Relaxed structures: IrN2

A uniaxial stress strained IrN2 along [010]. Positive strain is tensile. The atoms and the rest of the lattice relaxed, so that the only stress is the imposed one.

IrN2 (P21/c), -1% uniaxial strain along [010], relaxed in HSE06 (VASP):
{"group": "P2_1/c", "cell": {"a": 4.824, "b": 4.836, "c": 4.865, "beta": 107.97}, "sites": [["Ir", "4e", 0.2325, 0.5001, 0.7198], ["N", "4e", 0.1849, 0.5957, 0.2996], ["N", "4e", 0.3244, 0.0864, 0.6581]]}

IrN2 (P21/c), -1% uniaxial strain along [010], relaxed in PBEsol (VASP):
{"group": "P2_1/c", "cell": {"a": 4.838, "b": 4.834, "c": 4.878, "beta": 108.23}, "sites": [["Ir", "4e", 0.2335, 0.0001, 0.2206], ["N", "4e", 0.185, 0.5978, 0.2998], ["N", "4e", 0.3251, 0.0873, 0.6584]]}

IrN2 (P21/c), -1% uniaxial strain along [010], relaxed in r2SCAN (VASP):
{"group": "P2_1/c", "cell": {"a": 4.862, "b": 4.865, "c": 4.902, "beta": 108.03}, "sites": [["Ir", "4e", 0.233, 0.5002, 0.7202], ["N", "4e", 0.1853, 0.5968, 0.2996], ["N", "4e", 0.3247, 0.0867, 0.6586]]}

IrN2 (P21/c), -0.5% uniaxial strain along [010], relaxed in HSE06 (VASP):
{"group": "P2_1/c", "cell": {"a": 4.82, "b": 4.861, "c": 4.861, "beta": 107.93}, "sites": [["Ir", "4e", 0.2325, 0.5002, 0.7198], ["N", "4e", 0.1851, 0.5959, 0.2995], ["N", "4e", 0.3243, 0.0865, 0.6583]]}

IrN2 (P21/c), -0.5% uniaxial strain along [010], relaxed in PBEsol (VASP):
{"group": "P2_1/c", "cell": {"a": 4.834, "b": 4.859, "c": 4.874, "beta": 108.19}, "sites": [["Ir", "4e", 0.2334, 0.0001, 0.2206], ["N", "4e", 0.1852, 0.598, 0.2997], ["N", "4e", 0.325, 0.0873, 0.6585]]}

IrN2 (P21/c), -0.5% uniaxial strain along [010], relaxed in r2SCAN (VASP):
{"group": "P2_1/c", "cell": {"a": 4.858, "b": 4.89, "c": 4.898, "beta": 108.0}, "sites": [["Ir", "4e", 0.233, 0.5002, 0.7203], ["N", "4e", 0.1854, 0.597, 0.2995], ["N", "4e", 0.3246, 0.0867, 0.6587]]}

IrN2 (P21/c), +0.5% uniaxial strain along [010], relaxed in HSE06 (VASP):
{"group": "P2_1/c", "cell": {"a": 4.814, "b": 4.91, "c": 4.854, "beta": 107.87}, "sites": [["Ir", "4e", 0.2324, 0.5003, 0.72], ["N", "4e", 0.1853, 0.5963, 0.2993], ["N", "4e", 0.3241, 0.0865, 0.6586]]}

IrN2 (P21/c), +0.5% uniaxial strain along [010], relaxed in PBEsol (VASP):
{"group": "P2_1/c", "cell": {"a": 4.827, "b": 4.907, "c": 4.867, "beta": 108.12}, "sites": [["Ir", "4e", 0.2333, 0.5001, 0.7208], ["N", "4e", 0.1855, 0.5984, 0.2995], ["N", "4e", 0.3248, 0.0873, 0.6587]]}

IrN2 (P21/c), +0.5% uniaxial strain along [010], relaxed in r2SCAN (VASP):
{"group": "P2_1/c", "cell": {"a": 4.85, "b": 4.939, "c": 4.89, "beta": 107.93}, "sites": [["Ir", "4e", 0.2328, 0.5004, 0.7204], ["N", "4e", 0.1857, 0.5973, 0.2993], ["N", "4e", 0.3245, 0.0867, 0.659]]}

IrN2 (P21/c), +1% uniaxial strain along [010], relaxed in HSE06 (VASP):
{"group": "P2_1/c", "cell": {"a": 4.81, "b": 4.934, "c": 4.851, "beta": 107.83}, "sites": [["Ir", "4e", 0.2323, 0.5004, 0.72], ["N", "4e", 0.1855, 0.5965, 0.2992], ["N", "4e", 0.3241, 0.0864, 0.6587]]}

IrN2 (P21/c), +1% uniaxial strain along [010], relaxed in PBEsol (VASP):
{"group": "P2_1/c", "cell": {"a": 4.823, "b": 4.932, "c": 4.863, "beta": 108.09}, "sites": [["Ir", "4e", 0.2333, 0.5002, 0.7208], ["N", "4e", 0.1856, 0.5985, 0.2994], ["N", "4e", 0.3248, 0.0872, 0.6588]]}

IrN2 (P21/c), +1% uniaxial strain along [010], relaxed in r2SCAN (VASP):
{"group": "P2_1/c", "cell": {"a": 4.847, "b": 4.964, "c": 4.887, "beta": 107.9}, "sites": [["Ir", "4e", 0.2328, 0.5005, 0.7205], ["N", "4e", 0.1858, 0.5975, 0.2992], ["N", "4e", 0.3244, 0.0866, 0.6591]]}

IrN2 (P21/c), +1% uniaxial strain along [010], other dimensions held, relaxed in HSE06 (VASP):
{"group": "P2_1/c", "cell": {"a": 4.817, "b": 4.934, "c": 4.858, "beta": 107.94}, "sites": [["Ir", "4e", 0.2323, 0.5004, 0.7201], ["N", "4e", 0.1854, 0.5963, 0.2993], ["N", "4e", 0.324, 0.0864, 0.6589]]}

IrN2 (P21/c), +1% uniaxial strain along [010], other dimensions held, relaxed in PBEsol (VASP):
{"group": "P2_1/c", "cell": {"a": 4.831, "b": 4.932, "c": 4.871, "beta": 108.15}, "sites": [["Ir", "4e", 0.2332, 0.5003, 0.7209], ["N", "4e", 0.1856, 0.5984, 0.2995], ["N", "4e", 0.3247, 0.0871, 0.6589]]}

IrN2 (P21/c), +1% uniaxial strain along [010], other dimensions held, relaxed in r2SCAN (VASP):
{"group": "P2_1/c", "cell": {"a": 4.854, "b": 4.964, "c": 4.894, "beta": 107.97}, "sites": [["Ir", "4e", 0.2327, 0.5005, 0.7205], ["N", "4e", 0.1858, 0.5973, 0.2993], ["N", "4e", 0.3244, 0.0865, 0.6592]]}
